Crystal record: Gd2RhCuZn2 (Pnma)

The starting structure is that of LaRhZn (Pnma), with La replaced by Gd, and the Rh on one of its sites replaced by Cu.

Method
VASP relaxed the atoms and the lattice in PBE+U, with PBE PAW potentials (Cu, Zn, Rh_pv, Gd), a 520 eV cutoff, Gaussian smearing of 0.1 eV, U = 6 eV on Gd f and 4×7×2 k-points along the computed cell's own vectors. The spins are collinear and spin–orbit coupling is left out, so no moment has an orbital part. An atom's moment is the part within a sphere round it, so the atoms' moments needn't add up to the cell's.

Computing times, on virtual CPUs of a shared server
Method | k-points | Work | Runs | Total CPU time
PBE+U (VASP) | 4×7×2 | 1 cell of 24 atoms, relaxed | 3 | 87 h
A total includes any relaxation, mostly from another method's geometry, and further runs for band edges, spin states, other properties or references, whose cells and meshes can differ.

The PBE+U formation energy is against the pure elements, each relaxed by the same method, and has no fitted corrections. In a test on known compounds, such values lay typically 0.05 eV per atom from measured enthalpies, and over 0.18 in one case of ten. It doesn't show whether the crystal is stable against other compounds.

Results
Property | Method and value
Net spin moment of the 24-atom cell | PBE+U gives 58.85 μB
Formation energy | PBE+U gives −0.476 eV/atom
Volume | PBE+U gives 19.51 Å³ per atom

In PBE+U the state given has parallel spins, and no gap or one of under 0.1 eV. Its spins started with sizes of 7 μB on Gd. The crystal was relaxed from a start with parallel spins. No other order was tried, so the true one is left open. The relaxation kept the symmetry of the atoms and their starting spins. Any distortions of under 0.02 Å were then averaged out.

Structure
The crystal is orthorhombic, Pnma (No. 62), with a = 7.239 Å, b = 4.000 Å, c = 16.173 Å. These and the sites are of the conventional cell, and the computed one has 24 atoms.

Element | Site | Position | Spin moment in PBE+U (μB)
Cu | 4c | 0.2346, 1/4, 0.4349 | 0.01
Zn | 4c | 0.1374, 1/4, 0.8503 | 0.01
Zn | 4c | 0.0012, 1/4, 0.5619 | 0.01
Rh | 4c | 0.2388, 3/4, 0.1843 | −0.08
Gd | 4c | 0.1613, 1/4, 0.0637 | 6.97
Gd | 4c | 0.0314, 1/4, 0.2817 | 6.95